Relaxed structures: InGa2AlO6

Biaxial strain was applied to InGa2AlO6 in the (0001) plane. Positive strain is tensile. The atoms and the rest of the lattice relaxed, so that the only stress is the imposed one.

InGa2AlO6 (R3), +0.5% biaxial strain in the (0001) plane, relaxed in PBE (VASP):
{"group": "R3", "cell": {"a": 5.169, "c": 13.604}, "sites": [["Al", "3a", 0, 0, 0.3528], ["Ga", "3a", 0, 0, 0.1419], ["Ga", "3a", 0, 0, 0.8531], ["In", "3a", 0, 0, 0.6358], ["O", "9b", 0.0252, 0.3379, 0.42], ["O", "9b", 0.0672, 0.7023, 0.9187]]}

InGa2AlO6 (R3), +1% biaxial strain in the (0001) plane, other dimensions held, relaxed in PBE (VASP):
{"group": "R3", "cell": {"a": 5.195, "c": 13.651}, "sites": [["Al", "3a", 0, 0, 0.3529], ["Ga", "3a", 0, 0, 0.1421], ["Ga", "3a", 0, 0, 0.8535], ["In", "3a", 0, 0, 0.6362], ["O", "9b", 0.025, 0.338, 0.4199], ["O", "9b", 0.0667, 0.7016, 0.9185]]}
